Crystal record: CsNiP3O9 (R3)

CsNiP3O9 was modelled from KNiP3O9 (R3) by replacing K by Cs.

Method
PBE: plane-wave DFT (Quantum ESPRESSO), gave the structure
HSE06: hybrid DFT (VASP), at the PBE geometry
optB86b-vdW+U: plane-wave DFT (VASP; U = 5.3 eV on Ni d), at the PBE geometry

Computing times, on virtual CPUs of a shared server
Method | k-points | One run
PBE (Quantum ESPRESSO) | 5×5×5 | 2.7 min on 8 CPUs
optB86b-vdW+U (VASP) | 5×5×5 | not given
revTPSS (VASP) | 5×5×5 | not given
HSE06 (VASP) | 3×3×3 | not given
One run is the wall time to compute the 14-atom cell from scratch, at fixed geometry with those k-points, plus any analysis of its bands, orbitals and charges, which differs between methods.

The formation energy's elemental references include orthorhombic P. Bulk CsNiP3O9 was computed with parallel spins. At its relaxed geometry under PBE, one antiparallel start ends within 15 meV per magnetic atom, so the true order is left open.

Structure
data_CsNiP3O9
_symmetry_space_group_name_H-M 'R3'
_symmetry_Int_Tables_number 146
_cell_length_a 10.341
_cell_length_b 10.341
_cell_length_c 7.493
_cell_angle_alpha 90
_cell_angle_beta 90
_cell_angle_gamma 120
loop_
_atom_site_label
_atom_site_fract_x
_atom_site_fract_y
_atom_site_fract_z
O1 0.4769 0.2331 0.1584
O2 0.3296 0.35 0.2953
O3 0.1886 0.098 0.1441
P1 0.3361 0.2404 0.142
Cs1 0 0 0.4826
Ni1 0 0 0.9836

Cs has 6 O at 3.05 to 3.08 Å; Ni has 6 O at 2.07 Å; P has 4 O at 1.50 to 1.64 Å.

Properties
Band gap (eV): PBE gives 1.50, HSE06 gives 6.08, optB86b-vdW+U gives 4.44
Formation energy (eV/atom): PBE gives −1.991
Spin moment per atom (μB): PBE gives 0.14, HSE06 gives 0.14, optB86b-vdW+U gives 0.14
Volume per atom (Å³): PBE gives 16.52

In PBE the valence edge is mainly Ni d; the conduction edge is mainly Ni d. In VASP, PBE gives a band gap of 1.73 eV.

Stability
At 0 K, the machine-learned potential MACE-MPA-0 finds no imaginary vibration at the zone centre.